Computed properties of Pb6S5Se (P2/m)

The starting structure is that of PbS (Fm-3m), with 1/6 of the S replaced by Se in one ordered arrangement.

How was it computed?
Quantum ESPRESSO relaxed the cell in PBE, with GBRV 1.5 ultrasoft PBE pseudopotentials, cutoffs of 40 Ry for the orbitals and 320 Ry for the density, and Gaussian smearing of 0.02 eV. That geometry also served for PBEsol (VASP). A copy was also relaxed with the machine-learned potential MACE-MPA-0.

Computing times, on virtual CPUs of a shared server
Method | k-points | One run
PBE (Quantum ESPRESSO) | 4×7×3 | 3.5 min on 8 CPUs
PBEsol (VASP) | 4×7×3 | not given
MACE-MPA-0 | n/a | under 1 s on 1 CPU
One run is the wall time to compute the 12-atom cell from scratch, at fixed geometry with those k-points, plus any analysis of its bands, orbitals and charges, which differs between methods.

Spin-orbit coupling is left out of the properties listed below, though the crystal holds Pb. The formation energy's elemental references include the S8 molecule.

Where are the atoms?
data_Pb6S5Se
_symmetry_space_group_name_H-M 'P2/m'
_symmetry_Int_Tables_number 10
_cell_length_a 7.396
_cell_length_b 4.27
_cell_length_c 10.461
_cell_angle_alpha 90
_cell_angle_beta 90
_cell_angle_gamma 90
loop_
_atom_site_label
_atom_site_fract_x
_atom_site_fract_y
_atom_site_fract_z
S1 0.5 0 0
S2 0.1668 0 0.6664
S3 0.3334 0.5 0.3371
Se1 0 0.5 0
Pb1 0.1715 0 0.1726
Pb2 0.6618 0.5 0.1691
Pb3 0 0.5 0.5
Pb4 0.5 0 0.5

What is known of its stability?
At 0 K, MACE-MPA-0 finds a vibration that is very soft or unstable.

What does the calculation predict?
Method | Band gap (eV) | Formation energy (eV/atom) | Volume per atom (Å³) | Bulk modulus (GPa)
PBE | 0.44 | −0.557 | 27.53 | n/a
MACE-MPA-0 | n/a | −0.547 | 27.75 | 49
PBEsol | 0.33 | n/a | n/a | n/a

In PBE the gap is direct; the valence edge is mainly S p and Pb s; the conduction edge is mainly Pb p and S s.